Tetragonal Ba2SnZr3O9 from first principles

Ba2SnZr3O9 was derived from Pb2SnTi3O9 (P4/mmm; itself made from PbTiO3 by substitution) by replacing Ti by Zr, then replacing Pb by Ba.

Method
Structure relaxed by r2SCAN in the program VASP. Also run on that structure: the hybrid PBE0@PBE (GPAW). Relaxed separately: PBEsol (VASP).

Computing times, on virtual CPUs of a shared Intel Xeon server
Method | k-points | One run
r2SCAN (VASP) | 6×6×2 | not given
r2SCAN (GPAW) | 6×6×2 | 29 min on 8 CPUs
PBEsol (VASP) | 6×6×2 | not given
LAK (VASP) | 6×6×2 | not given
PBE0@PBE (GPAW) | 4×4×1 | 3.8 min on 4 CPUs
One run is the wall time to compute the 15-atom cell from scratch, at fixed geometry with those k-points, plus any analysis of its bands, orbitals and charges, which differs between methods.

A machine-learned potential finds that this structure, once disturbed, distorts and gains at least 42 meV per atom.

Structure
The crystal is tetragonal (P4/mmm). Its primitive cell in extended XYZ format, in Å:
15
Lattice="4.1889 0 0 0 4.1889 0 0 0 12.5581" pbc="T T T"
O 2.094 2.094 10.451
O 2.094 0 8.345
O 0 2.094 8.345
O 2.094 2.094 6.279
O 2.094 0 4.213
O 0 2.094 4.213
O 2.094 2.094 2.107
O 2.094 0 0
O 0 2.094 0
Zr 2.094 2.094 8.337
Zr 2.094 2.094 4.221
Zr 2.094 2.094 0
Sn 0 0 6.279
Ba 0 0 10.448
Ba 0 0 2.11

Zr has 6 O at 2.06 to 2.11 Å.

Stability
At 0 K, the machine-learned potential MACE-MPA-0 finds it unstable, with imaginary vibration at the zone centre (down to 147i cm⁻¹).

Properties
Method | Band gap (eV) | Formation energy (eV/atom) | Volume per atom (Å³) | Harmonic-mean electron mass (m_e)
r2SCAN | 3.54 | −3.273 | 14.69 | 0.954
PBE0@PBE | 5.03 | n/a | n/a | n/a
PBEsol | 3.09 | −3.088 | 14.46 | 0.969

In r2SCAN the gap is nearly direct; the valence edge is mainly O p; the conduction edge is mainly Sn p and O p.